Relaxed structures from a DFT study of Sn on Mg's site in MgO (Fm-3m)

They can include metastable forms and reference structures, such as a clean host or a free molecule. Learned potentials proposed many of the starting structures, and made any amorphous part.

A periodic cell (Mg38O39Sn, charge +2), relaxed in r2SCAN:
78
Lattice="-6.306 4.204 6.306 -6.306 -6.306 4.204 6.306 4.204 6.306" pbc="T T T"
O -2.092 -2.093 2.088
O 0.001 -0.001 2.069
Mg -2.156 -0.001 2.152
Mg -4.146 -4.151 4.199
O -4.209 -2.101 4.198
Mg -2.099 -2.1 4.201
Mg -4.205 -0.003 4.204
O -2.095 -0.001 4.203
Mg 0.001 0.002 4.242
O -4.212 2.111 4.21
Mg -2.097 2.1 4.203
O 0.001 2.09 4.202
Mg 2.099 2.1 4.203
O -4.212 -4.217 6.29
O -6.305 -2.11 6.291
Mg -4.204 -2.102 6.297
O -2.095 -2.106 6.298
Mg -6.305 -0.04 6.305
O -4.209 -0.005 6.303
Mg -2.1 -0.006 6.3
O 0.001 -0.012 6.309
Mg -4.147 2.046 6.303
O -6.305 2.133 6.3
O -2.098 2.105 6.305
Mg 0.001 2.105 6.299
O 2.1 2.105 6.304
Sn -6.305 4.202 6.308
Mg -6.305 -4.154 6.358
Mg -2.159 -2.105 8.349
O -8.404 -2.108 8.408
Mg -6.306 -2.101 8.408
O -4.207 -2.108 8.408
Mg -8.403 -0.005 8.403
O -6.304 -0.004 8.393
Mg -4.205 -0.006 8.404
O -2.091 -0.013 8.415
Mg 0.002 0.055 8.352
O -4.212 2.111 8.394
Mg -2.098 2.103 8.403
O 0.001 2.103 8.414
Mg 2.1 2.104 8.403
O -2.098 4.205 8.398
Mg 0.001 4.2 8.397
O 2.1 4.206 8.398
Mg -6.305 2.046 8.455
Mg -4.147 4.203 8.458
Mg 0.001 6.251 10.448
O -10.539 -2.104 10.505
Mg -8.364 -2.104 10.505
O -6.305 -2.104 10.505
Mg -4.246 -2.104 10.505
O -2.072 -2.104 10.505
O -8.404 -0.007 10.502
Mg -6.306 -0.008 10.508
O -4.206 -0.007 10.502
O 0.001 -0.033 10.507
Mg -2.157 0.053 10.505
O -6.304 2.109 10.499
Mg -4.204 2.104 10.508
O -2.094 2.103 10.504
Mg 0.001 2.141 10.502
O -4.209 4.204 10.509
Mg -2.1 4.2 10.509
O 0.001 4.209 10.514
O -2.092 6.314 10.516
Mg -8.403 -0.003 12.603
O -6.305 0.008 12.604
Mg -4.206 -0.002 12.604
O -2.091 -0.013 12.596
Mg -6.305 2.096 12.568
O -4.209 2.099 12.604
Mg -2.099 2.102 12.603
Mg -4.204 4.198 12.606
O -2.095 4.2 12.608
Mg -2.158 6.251 12.609
O -6.305 2.1 14.741
Mg -4.146 2.099 14.655
O -4.212 4.191 14.72

A periodic cell (Mg38O39Sn), relaxed in r2SCAN:
78
Lattice="-6.306 4.204 6.306 -6.306 -6.306 4.204 6.306 4.204 6.306" pbc="T T T"
O -2.099 -2.099 2.092
Mg -2.136 -0.001 2.131
O 0 0 2.286
Mg -4.168 -4.174 4.197
O -4.19 -2.087 4.192
Mg -2.102 -2.093 4.196
Mg -4.202 0.001 4.21
O -2.114 0.006 4.217
O -4.205 2.106 4.204
Mg -2.096 2.102 4.207
O 0.001 2.118 4.215
Mg 2.097 2.102 4.205
Mg 0.002 0.009 4.258
Mg -6.306 -4.175 6.33
O -4.206 -4.212 6.296
O -6.305 -2.097 6.308
Mg -4.203 -2.106 6.291
O -2.115 -2.111 6.284
Mg -6.306 -0.059 6.313
O -4.189 -0.019 6.309
Mg -2.101 -0.013 6.305
O 0.001 0.003 6.295
O -6.305 1.913 6.306
Mg -4.168 2.068 6.304
O -2.082 2.082 6.306
Mg 0.002 2.097 6.301
O 2.085 2.082 6.306
Mg -2.038 4.202 6.302
O -8.388 -2.108 8.386
Mg -6.304 -2.104 8.4
O -4.221 -2.108 8.386
Mg -2.135 -2.106 8.371
Mg -8.402 -0.008 8.405
O -6.306 -0.018 8.422
Mg -4.209 -0.007 8.405
O -2.1 -0.006 8.409
Mg 0 0.027 8.374
Mg -6.304 2.071 8.434
O -4.204 2.106 8.398
Mg -2.096 2.106 8.402
O 0.001 2.116 8.384
Mg 2.098 2.106 8.403
Mg -4.168 4.204 8.435
O -2.082 4.207 8.421
Mg 0.001 4.202 8.407
O 2.085 4.206 8.42
O -10.317 -2.104 10.504
O -6.305 -2.104 10.506
Mg -4.266 -2.104 10.506
O -2.291 -2.106 10.502
O -8.388 0.016 10.501
Mg -6.304 0.001 10.506
O -4.22 0.015 10.501
Mg -2.134 0.032 10.503
O -0.002 0.187 10.502
O -6.305 2.094 10.513
Mg -4.203 2.111 10.503
O -2.116 2.119 10.498
Mg 0.001 2.158 10.493
O -4.189 4.21 10.523
Mg -2.101 4.206 10.516
O 0.002 4.196 10.499
O -2.099 6.31 10.509
Mg 0 6.274 10.476
Mg -6.304 2.088 12.55
Mg -8.402 -0.003 12.601
O -6.305 -0.021 12.591
Mg -4.208 -0.003 12.602
O -2.099 -0.009 12.603
O -4.189 2.092 12.591
Mg -2.102 2.097 12.597
Mg -4.203 4.191 12.611
O -2.115 4.185 12.615
Mg -2.135 6.272 12.609
Sn 0.001 8.406 12.608
O -6.306 2.098 14.523
Mg -4.168 2.098 14.679
O -4.206 4.198 14.715

A periodic cell (Mg38O39Sn, charge +1, atomic moments summing to 0.9 μB), relaxed in r2SCAN:
78
Lattice="-6.306 4.204 6.306 -6.306 -6.306 4.204 6.306 4.204 6.306" pbc="T T T"
O -2.095 -2.097 2.09
Mg -2.149 0 2.143
O 0.001 -0.001 2.184
Mg -4.154 -4.16 4.198
O -4.2 -2.095 4.195
Mg -2.1 -2.097 4.2
Mg -4.204 -0.003 4.207
O -2.105 0.002 4.209
Mg 0.001 0.006 4.242
O -4.209 2.107 4.207
Mg -2.097 2.101 4.204
O 0.001 2.106 4.208
Mg 2.099 2.101 4.204
Mg -6.305 -4.161 6.347
O -4.208 -4.213 6.294
O -6.305 -2.102 6.3
Mg -4.204 -2.103 6.294
O -2.105 -2.108 6.292
Mg -6.305 -0.044 6.309
O -4.199 -0.011 6.306
Mg -2.1 -0.009 6.301
O 0.001 -0.004 6.3
O -6.305 2.013 6.304
Mg -4.155 2.054 6.303
O -2.09 2.094 6.305
Mg 0.001 2.102 6.298
O 2.092 2.094 6.305
O -8.396 -2.108 8.398
Mg -6.305 -2.1 8.405
O -4.214 -2.108 8.398
Mg -2.149 -2.105 8.357
Mg -8.403 -0.007 8.404
O -6.305 -0.01 8.409
Mg -4.207 -0.007 8.405
O -2.096 -0.009 8.411
Mg 0.001 0.043 8.359
Mg -6.305 2.055 8.449
O -4.208 2.107 8.396
Mg -2.097 2.105 8.403
O 0.001 2.108 8.398
Mg 2.099 2.105 8.403
Mg -4.155 4.204 8.449
O -2.09 4.206 8.409
Mg 0.001 4.199 8.401
O 2.092 4.206 8.409
O -10.422 -2.104 10.505
Mg -8.362 -2.104 10.506
O -6.305 -2.104 10.505
Mg -4.248 -2.104 10.506
O -2.188 -2.104 10.505
O -8.396 0.004 10.502
Mg -6.305 -0.004 10.508
O -4.214 0.004 10.502
Mg -2.149 0.044 10.504
O 0.001 0.085 10.504
O -6.305 2.102 10.508
Mg -4.204 2.107 10.506
O -2.105 2.109 10.501
Mg 0.001 2.143 10.498
O -4.199 4.206 10.515
Mg -2.1 4.201 10.513
O 0.001 4.201 10.507
O -2.096 6.311 10.513
Mg 0.001 6.259 10.46
Mg -8.403 -0.003 12.603
O -6.305 -0.008 12.599
Mg -4.207 -0.003 12.603
O -2.096 -0.009 12.6
Mg -6.305 2.092 12.566
O -4.199 2.096 12.598
Mg -2.1 2.101 12.6
Mg -4.204 4.195 12.607
O -2.104 4.193 12.612
Mg -2.149 6.258 12.609
Sn 0.001 8.406 12.608
O -6.305 2.099 14.624
Mg -4.155 2.099 14.664
O -4.208 4.195 14.717

A periodic cell (Mg79O80Sn, charge +2), relaxed in r2SCAN:
160
Lattice="-4.204 8.408 8.408 -8.408 8.408 -4.204 -4.204 -8.408 8.408" pbc="T T T"
Sn -8.408 8.408 -4.201
O -4.204 4.204 -2.102
O -6.32 6.318 -2.114
O -8.408 8.409 -2.135
Mg -8.409 6.245 -2.042
O -4.205 2.095 0
Mg -2.162 2.164 0
Mg -8.408 4.193 0.012
O -6.31 4.206 -0.002
Mg -4.216 4.215 0
Mg -10.515 6.302 0.013
O -8.409 6.314 0.001
Mg -6.302 6.301 0.013
O -10.501 8.408 0
Mg -10.515 10.515 0.013
Mg -8.41 8.408 0.055
Mg -6.306 0 2.102
O -4.202 0 2.092
O -10.523 2.09 2.116
Mg -8.396 2.108 2.098
O -6.306 2.102 2.102
Mg -4.216 2.108 2.107
O -2.089 2.091 2.089
Mg -10.504 4.217 2.099
O -8.411 4.203 2.107
Mg -6.306 4.204 2.102
O -4.202 4.203 2.098
O -10.509 6.307 2.104
Mg -8.409 6.304 2.11
O -6.306 6.307 2.103
Mg -10.514 8.408 2.111
O -8.407 8.408 2.111
Mg -6.306 8.408 2.102
O -10.509 10.509 2.104
Mg -8.408 10.512 2.11
Mg -10.504 12.599 2.099
Mg -2.161 0 2.162
O -2.102 -4.204 4.204
Mg -6.299 -2.104 4.205
O -4.198 -2.1 4.201
O -10.545 0 4.204
Mg -8.354 0 4.206
O -6.298 0 4.203
Mg -4.213 0 4.216
O -8.407 2.095 4.205
Mg -6.299 2.104 4.205
O -4.198 2.1 4.201
Mg -10.45 2.164 4.205
O -10.518 4.205 4.206
Mg -8.396 4.215 4.205
O -6.302 4.206 4.207
Mg -4.204 4.193 4.193
O -2.102 4.204 4.204
Mg -10.509 6.315 4.205
O -8.405 6.309 4.21
Mg -6.31 6.301 4.193
O -4.203 6.314 4.203
O -10.509 8.408 4.208
Mg -8.419 8.408 4.196
O -6.295 8.408 4.206
Mg -10.509 10.502 4.205
O -8.405 10.508 4.21
O -10.518 12.611 4.206
Mg -4.203 6.245 6.246
Mg -6.367 8.408 6.246
Mg -6.309 -4.191 6.301
O -4.202 -4.202 6.314
Mg -8.396 -2.106 6.311
O -6.304 -2.101 6.305
Mg -4.203 -2.093 6.306
O -8.408 0 6.298
Mg -6.297 0 6.31
O -4.201 0 6.305
O -10.524 2.091 6.294
Mg -8.396 2.107 6.311
O -6.304 2.101 6.305
Mg -4.203 2.094 6.306
O -12.614 4.205 6.299
Mg -10.507 4.217 6.312
O -8.408 4.204 6.306
Mg -6.309 4.191 6.301
O -4.202 4.203 6.314
Mg -12.613 6.315 6.307
O -10.512 6.307 6.308
Mg -8.42 6.302 6.301
O -6.292 6.318 6.319
O -12.616 8.408 6.308
Mg -10.519 8.408 6.303
O -8.409 8.408 6.315
Mg -12.613 10.502 6.307
O -10.512 10.509 6.308
Mg -8.42 10.515 6.302
O -12.614 12.612 6.299
Mg -10.507 12.599 6.312
Mg -10.45 0 6.366
Mg -12.613 2.163 6.366
O -4.204 -6.34 8.408
O -6.299 -4.203 8.407
Mg -4.204 -4.148 8.408
O -8.412 -2.099 8.403
Mg -6.307 -2.093 8.408
O -4.204 -2.093 8.408
O -10.521 0 8.407
Mg -8.397 0 8.417
O -6.308 0 8.405
Mg -4.204 0 8.408
O -12.613 2.095 8.409
Mg -10.506 2.108 8.421
O -8.412 2.1 8.403
Mg -6.307 2.094 8.407
O -4.204 2.094 8.409
Mg -4.204 4.148 8.408
Mg -12.612 4.215 8.42
O -10.514 4.202 8.406
Mg -8.42 4.193 8.408
O -6.298 4.204 8.407
Mg -6.366 6.245 8.408
O -12.618 6.309 8.412
Mg -10.517 6.304 8.408
O -8.409 6.314 8.408
O -4.204 6.34 8.408
Mg -12.603 8.408 8.397
O -10.518 8.408 8.41
Mg -8.462 8.408 8.407
O -6.271 8.408 8.408
O -12.618 10.508 8.412
Mg -10.518 10.512 8.408
Mg -14.654 8.408 10.45
Mg -6.312 -4.191 10.514
Mg -8.408 -2.104 10.503
O -6.307 -2.101 10.509
O -8.41 0 10.502
Mg -6.303 0 10.501
O -10.51 2.102 10.51
Mg -8.408 2.104 10.503
O -6.307 2.101 10.509
O -12.614 4.206 10.515
Mg -10.51 4.204 10.51
O -8.406 4.206 10.506
Mg -6.312 4.191 10.514
O -14.727 6.318 10.524
Mg -12.6 6.301 10.506
O -10.51 6.307 10.51
Mg -8.42 6.301 10.515
O -6.293 6.318 10.497
O -12.613 8.408 10.521
Mg -6.301 -2.106 12.6
Mg -8.406 0 12.559
O -6.315 0 12.612
Mg -10.514 2.108 12.6
O -8.408 2.095 12.611
Mg -6.301 2.107 12.6
Mg -12.6 4.193 12.613
O -10.506 4.203 12.615
Mg -8.408 4.215 12.601
Mg -14.654 6.245 12.614
O -12.611 6.314 12.613
O -8.408 0 14.75
O -10.497 2.09 14.727
Mg -8.408 2.164 14.654

A periodic cell (Mg79O80Sn), relaxed in r2SCAN:
160
Lattice="-4.204 8.408 8.408 -8.408 8.408 -4.204 -4.204 -8.408 8.408" pbc="T T T"
O -4.204 4.204 -2.102
Mg -8.41 6.269 -2.066
O -6.31 6.308 -2.104
O -8.413 8.408 -1.908
Sn 0 0 0
O -4.226 2.12 -0.005
Mg -2.138 2.14 -0.002
Mg -8.41 4.196 0.01
O -6.31 4.207 0
Mg -4.214 4.212 -0.002
O -8.413 6.288 0.022
Mg -6.311 6.306 0.008
Mg -8.415 8.408 0.066
Mg -6.306 0 2.102
O -4.227 0 2.114
Mg -2.141 0.001 2.135
O -10.511 2.1 2.106
Mg -8.4 2.103 2.106
O -6.306 2.105 2.102
Mg -4.212 2.103 2.098
O -2.1 2.101 2.098
Mg -10.509 4.212 2.103
O -8.408 4.201 2.106
Mg -6.306 4.204 2.102
O -4.205 4.201 2.098
O -10.512 6.309 2.105
Mg -8.409 6.298 2.107
O -6.306 6.304 2.102
Mg -10.52 8.408 2.105
O -8.413 8.408 2.109
Mg -6.306 8.408 2.102
O -10.511 10.507 2.104
Mg -8.408 10.518 2.108
Mg -10.509 12.604 2.103
O -2.102 -4.204 4.204
Mg -6.3 -2.109 4.205
O -4.205 -2.1 4.198
Mg -2.105 -2.103 4.211
O -10.316 0 4.208
Mg -8.342 0 4.211
O -6.299 0 4.209
Mg -4.215 0.001 4.207
O -2.127 0 4.223
Mg -10.473 2.139 4.205
O -8.386 2.12 4.209
Mg -6.3 2.11 4.205
O -4.205 2.101 4.198
Mg -2.105 2.103 4.21
O -10.492 4.227 4.205
Mg -8.398 4.212 4.207
O -6.302 4.208 4.203
Mg -4.201 4.197 4.194
O -2.102 4.204 4.204
Mg -10.502 6.312 4.204
O -8.402 6.308 4.203
Mg -6.301 6.306 4.196
O -4.199 6.289 4.182
O -10.512 8.408 4.198
Mg -8.411 8.408 4.194
O -6.317 8.409 4.181
Mg -10.502 10.505 4.203
O -8.402 10.508 4.203
O -10.492 12.589 4.205
Mg -6.306 -4.196 6.305
O -4.203 -4.18 6.288
Mg -8.402 -2.103 6.308
O -6.304 -2.099 6.307
Mg -4.205 -2.096 6.298
Mg -10.478 0 6.345
O -8.389 0 6.33
Mg -6.303 0 6.316
O -4.21 0.001 6.308
Mg -12.614 2.139 6.342
O -10.514 2.1 6.304
Mg -8.402 2.103 6.309
O -6.303 2.099 6.307
Mg -4.204 2.097 6.299
O -12.614 4.226 6.324
Mg -10.511 4.212 6.307
O -8.408 4.204 6.306
Mg -6.305 4.196 6.305
O -4.202 4.182 6.288
Mg -12.611 6.311 6.313
O -10.513 6.309 6.305
Mg -8.414 6.305 6.303
O -6.302 6.308 6.308
Mg -4.202 6.27 6.27
O -12.606 8.408 6.304
Mg -10.513 8.408 6.296
O -8.426 8.408 6.282
Mg -6.338 8.408 6.267
Mg -12.611 10.504 6.314
O -10.512 10.507 6.304
Mg -8.414 10.511 6.303
O -12.613 12.589 6.324
Mg -10.51 12.604 6.307
O -4.205 -6.106 8.407
O -6.324 -4.181 8.407
Mg -4.204 -4.133 8.408
O -8.414 -2.1 8.409
Mg -6.314 -2.096 8.409
O -4.204 -2.085 8.408
O -10.498 0 8.431
Mg -8.405 0 8.418
O -6.304 0 8.414
Mg -4.204 0 8.408
O -12.617 2.12 8.43
Mg -10.515 2.103 8.416
O -8.414 2.1 8.409
Mg -6.313 2.097 8.409
O -4.204 2.086 8.408
Mg -4.204 4.133 8.408
Mg -12.614 4.212 8.418
O -10.514 4.201 8.409
Mg -8.418 4.196 8.406
O -6.324 4.181 8.407
O -4.204 6.107 8.408
O -12.611 6.308 8.414
Mg -10.515 6.298 8.407
O -8.43 6.288 8.403
Mg -6.342 6.269 8.407
O -14.689 8.408 8.39
Mg -12.601 8.408 8.405
O -10.516 8.408 8.403
Mg -8.473 8.408 8.401
O -6.498 8.408 8.404
O -12.611 10.508 8.414
Mg -10.515 10.518 8.407
Mg -6.307 -4.195 10.509
Mg -8.407 -2.109 10.505
O -6.305 -2.098 10.508
O -8.402 0 10.503
Mg -6.296 0.001 10.507
O -10.51 2.104 10.51
Mg -8.407 2.11 10.505
O -6.304 2.1 10.507
O -12.611 4.207 10.514
Mg -10.51 4.204 10.51
O -8.408 4.208 10.506
Mg -6.307 4.197 10.51
O -14.715 6.308 10.514
Mg -12.604 6.306 10.514
O -10.51 6.304 10.51
Mg -8.416 6.306 10.506
O -6.305 6.308 10.507
Mg -14.674 8.408 10.478
O -12.588 8.408 10.498
Mg -8.4 0.001 12.546
Mg -6.303 -2.102 12.606
Mg -10.505 2.103 12.604
O -8.403 2.12 12.59
Mg -6.303 2.103 12.606
Mg -12.601 4.196 12.614
O -10.506 4.201 12.612
Mg -8.405 4.212 12.602
Mg -14.677 6.269 12.614
O -12.589 6.288 12.617
O -8.403 0 14.521
O -10.506 2.101 14.716
Mg -8.406 2.14 14.678

A periodic cell (Mg79O80Sn, charge +1, atomic moments summing to 0.9 μB), relaxed in r2SCAN:
160
Lattice="-4.204 8.408 8.408 -8.408 8.408 -4.204 -4.204 -8.408 8.408" pbc="T T T"
O -4.204 4.204 -2.102
Mg -8.409 6.254 -2.051
O -6.312 6.312 -2.108
O -8.409 8.408 -2.01
Sn 0 0 0
O -4.215 2.108 -0.002
Mg -2.153 2.154 -0.001
Mg -8.409 4.194 0.011
O -6.31 4.207 -0.001
Mg -4.215 4.214 -0.001
Mg -10.514 6.303 0.01
O -8.41 6.3 0.011
Mg -6.305 6.303 0.011
Mg -10.514 10.513 0.01
Mg -8.411 8.408 0.05
Mg -6.306 0 2.102
O -4.214 0 2.105
O -10.516 2.096 2.108
Mg -8.397 2.105 2.101
O -6.306 2.103 2.102
Mg -4.215 2.106 2.104
O -2.096 2.096 2.096
Mg -10.506 4.215 2.1
O -8.409 4.202 2.106
Mg -6.306 4.204 2.102
O -4.203 4.202 2.098
O -10.51 6.308 2.105
Mg -8.409 6.302 2.108
O -6.306 6.305 2.102
Mg -10.517 8.408 2.109
O -8.41 8.408 2.108
Mg -6.306 8.408 2.102
O -10.51 10.508 2.105
Mg -8.409 10.514 2.108
Mg -10.506 12.602 2.1
Mg -2.154 0 2.153
O -2.102 -4.204 4.204
Mg -6.3 -2.106 4.204
O -4.202 -2.1 4.2
O -10.418 0 4.204
Mg -8.358 0 4.207
O -6.3 0 4.206
Mg -4.214 0 4.213
O -2.109 0 4.214
O -8.397 2.108 4.206
Mg -6.3 2.106 4.205
O -4.202 2.1 4.2
Mg -10.459 2.154 4.205
O -10.504 4.215 4.205
Mg -8.397 4.214 4.205
O -6.302 4.207 4.205
Mg -4.203 4.194 4.193
O -2.102 4.204 4.204
Mg -10.507 6.313 4.204
O -8.404 6.308 4.206
Mg -6.307 6.303 4.193
O -4.202 6.3 4.193
O -10.511 8.408 4.203
Mg -8.417 8.408 4.194
O -6.309 8.408 4.194
Mg -10.507 10.503 4.204
O -8.404 10.508 4.206
O -10.504 12.601 4.205
Mg -6.308 -4.193 6.302
O -4.203 -4.193 6.3
Mg -8.398 -2.105 6.31
O -6.303 -2.1 6.306
Mg -4.204 -2.095 6.303
O -8.398 0 6.313
Mg -6.3 0 6.312
O -4.205 0 6.307
O -10.517 2.096 6.3
Mg -8.398 2.105 6.31
O -6.303 2.1 6.306
Mg -4.204 2.095 6.303
O -12.613 4.215 6.312
Mg -10.508 4.215 6.31
O -8.408 4.204 6.306
Mg -6.308 4.194 6.303
O -4.203 4.193 6.3
Mg -12.612 6.313 6.309
O -10.513 6.308 6.306
Mg -8.418 6.303 6.302
O -6.299 6.312 6.312
Mg -4.203 6.255 6.255
O -12.611 8.408 6.305
Mg -10.516 8.408 6.3
O -8.418 8.408 6.299
Mg -6.357 8.408 6.255
Mg -12.612 10.503 6.309
O -10.513 10.508 6.306
Mg -8.418 10.513 6.302
O -12.613 12.601 6.312
Mg -10.508 12.601 6.31
Mg -10.459 0 6.357
Mg -12.613 2.154 6.357
O -4.204 -6.213 8.408
O -6.312 -4.193 8.407
Mg -4.204 -4.152 8.408
O -8.412 -2.1 8.406
Mg -6.309 -2.095 8.408
O -4.204 -2.093 8.408
O -10.507 0 8.418
Mg -8.399 0 8.418
O -6.305 0 8.409
Mg -4.204 0 8.408
O -12.614 2.108 8.419
Mg -10.509 2.105 8.419
O -8.412 2.1 8.406
Mg -6.309 2.095 8.408
O -4.204 2.093 8.408
Mg -12.613 4.214 8.419
O -10.514 4.202 8.407
Mg -8.419 4.194 8.407
O -6.312 4.193 8.407
Mg -4.204 4.152 8.408
O -4.204 6.213 8.408
O -12.614 6.308 8.412
Mg -10.516 6.302 8.408
O -8.419 6.3 8.406
Mg -6.357 6.255 8.408
O -14.707 8.408 8.398
Mg -12.602 8.408 8.399
O -10.516 8.408 8.407
Mg -8.458 8.408 8.405
O -6.398 8.408 8.408
O -12.614 10.508 8.412
Mg -10.516 10.514 8.408
Mg -6.31 -4.193 10.512
Mg -8.408 -2.106 10.504
O -6.306 -2.1 10.507
O -8.406 0 10.504
Mg -6.3 0 10.504
O -10.51 2.103 10.51
Mg -8.407 2.106 10.504
O -6.306 2.1 10.507
O -12.613 4.207 10.514
Mg -10.51 4.204 10.51
O -8.407 4.207 10.506
Mg -6.31 4.193 10.512
O -14.72 6.312 10.516
Mg -12.601 6.303 10.509
O -10.51 6.305 10.51
Mg -8.419 6.303 10.512
O -6.3 6.312 10.504
Mg -14.662 8.408 10.459
O -12.602 8.408 10.507
Mg -6.302 -2.105 12.602
Mg -8.405 0 12.562
Mg -10.511 2.106 12.601
O -8.406 2.108 12.601
Mg -6.302 2.105 12.602
Mg -12.601 4.194 12.613
O -10.506 4.202 12.613
Mg -8.407 4.214 12.601
Mg -14.663 6.254 12.613
O -12.601 6.3 12.614
O -8.407 0 14.622
O -10.504 2.097 14.72
Mg -8.408 2.154 14.663

A periodic cell (Mg38O39Sn, charge +2), relaxed in HSE06:
78
Lattice="-6.306 4.204 6.306 -6.306 -6.306 4.204 6.306 4.204 6.306" pbc="T T T"
O -2.093 -2.094 2.089
O 0.001 -0.002 2.054
Mg -2.156 -0.001 2.151
Mg -4.147 -4.152 4.199
O -4.209 -2.103 4.198
Mg -2.099 -2.099 4.201
Mg -4.205 -0.003 4.204
O -2.095 0 4.201
Mg 0.001 0.002 4.241
O -4.211 2.109 4.209
Mg -2.098 2.101 4.203
O 0.001 2.091 4.2
Mg 2.1 2.101 4.203
O -4.211 -4.215 6.292
O -6.305 -2.113 6.293
Mg -4.205 -2.102 6.297
O -2.095 -2.105 6.3
Mg -6.305 -0.043 6.305
O -4.209 -0.003 6.303
Mg -2.099 -0.006 6.3
O 0.001 -0.011 6.311
Mg -4.147 2.046 6.303
O -6.305 2.144 6.3
O -2.1 2.106 6.304
Mg 0.001 2.106 6.298
O 2.102 2.106 6.305
Sn -6.305 4.201 6.307
Mg -6.305 -4.155 6.356
Mg -2.158 -2.105 8.349
O -8.406 -2.107 8.409
Mg -6.305 -2.099 8.41
O -4.205 -2.107 8.409
Mg -8.404 -0.005 8.404
O -6.305 -0.002 8.394
Mg -4.206 -0.005 8.404
O -2.092 -0.012 8.413
Mg 0.001 0.054 8.352
O -4.211 2.11 8.395
Mg -2.098 2.103 8.403
O 0.001 2.101 8.413
Mg 2.1 2.103 8.403
O -2.1 4.205 8.398
Mg 0.001 4.199 8.397
O 2.102 4.205 8.398
Mg -6.305 2.046 8.454
Mg -4.148 4.203 8.457
Mg 0.001 6.252 10.45
O -10.554 -2.104 10.505
Mg -8.364 -2.104 10.506
O -6.305 -2.104 10.506
Mg -4.246 -2.104 10.506
O -2.056 -2.104 10.505
O -8.406 -0.007 10.502
Mg -6.305 -0.008 10.509
O -4.204 -0.007 10.502
O 0.001 -0.048 10.505
Mg -2.157 0.052 10.505
O -6.305 2.109 10.497
Mg -4.205 2.104 10.507
O -2.095 2.101 10.504
Mg 0.001 2.141 10.502
O -4.209 4.204 10.507
Mg -2.099 4.201 10.509
O 0.001 4.21 10.514
O -2.093 6.314 10.516
Mg -8.404 -0.002 12.604
O -6.305 0.008 12.607
Mg -4.206 -0.002 12.604
O -2.093 -0.011 12.598
Mg -6.305 2.096 12.567
O -4.209 2.099 12.606
Mg -2.099 2.102 12.604
Mg -4.205 4.198 12.606
O -2.095 4.201 12.609
Mg -2.157 6.25 12.609
Mg -4.146 2.099 14.655
O -4.211 4.192 14.719
O -6.305 2.1 14.755

A periodic cell (Mg38O39Sn, charge +1, net moment 1 μB), relaxed in HSE06:
78
Lattice="-6.306 4.204 6.306 -6.306 -6.306 4.204 6.306 4.204 6.306" pbc="T T T"
O -2.097 -2.096 2.092
Mg -2.15 0.001 2.145
O 0.001 0.001 2.168
Mg -4.155 -4.159 4.197
O -4.197 -2.095 4.195
Mg -2.098 -2.096 4.201
Mg -4.206 -0.003 4.207
O -2.107 0.003 4.208
Mg 0.001 0.005 4.232
O -4.207 2.106 4.208
Mg -2.096 2.102 4.204
O 0.001 2.107 4.205
Mg 2.098 2.102 4.204
Mg -6.305 -4.157 6.346
O -4.208 -4.212 6.293
O -6.305 -2.097 6.302
Mg -4.206 -2.103 6.294
O -2.107 -2.108 6.293
Mg -6.305 -0.034 6.31
O -4.197 -0.011 6.306
Mg -2.098 -0.009 6.3
O 0.001 -0.002 6.295
O -6.305 2.03 6.305
Mg -4.154 2.053 6.304
O -2.092 2.094 6.304
Mg 0.001 2.104 6.296
O 2.094 2.094 6.304
O -4.128 4.202 6.302
O 0.001 4.202 6.302
O 4.13 4.202 6.302
O -8.398 -2.107 8.397
Mg -6.305 -2.099 8.407
O -4.212 -2.107 8.397
Mg -2.15 -2.107 8.357
Mg -8.401 -0.006 8.405
O -6.305 -0.008 8.411
Mg -4.208 -0.006 8.405
O -2.096 -0.01 8.409
Mg 0.001 0.043 8.355
O -4.208 2.108 8.398
Mg -2.096 2.104 8.402
O 0.001 2.106 8.396
Mg 2.098 2.104 8.402
O -2.092 4.205 8.41
Mg 0.001 4.197 8.4
O 2.094 4.205 8.41
Mg -6.305 2.055 8.452
Mg -4.154 4.205 8.451
Mg -8.367 -2.104 10.506
Mg -4.243 -2.104 10.506
O -8.398 0.005 10.503
Mg -6.305 -0.006 10.511
O -4.212 0.005 10.502
Mg -2.15 0.045 10.503
O 0.001 0.068 10.502
O -6.305 2.1 10.512
Mg -4.206 2.108 10.507
O -2.107 2.109 10.501
Mg 0.001 2.132 10.498
O -4.197 4.207 10.514
Mg -2.098 4.201 10.513
O 0.001 4.195 10.505
O -2.096 6.311 10.514
Mg 0.001 6.255 10.461
Mg -8.402 -0.003 12.604
O -6.305 -0.008 12.602
Mg -4.208 -0.003 12.603
O -2.096 -0.008 12.599
Mg -6.305 2.093 12.574
O -4.197 2.096 12.599
Mg -2.098 2.101 12.6
Mg -4.206 4.195 12.606
O -2.107 4.193 12.612
Mg -2.149 6.257 12.61
O -6.305 2.097 14.639
Mg -4.155 2.097 14.663
O -4.207 4.194 14.716
Sn -6.305 2.1 16.811
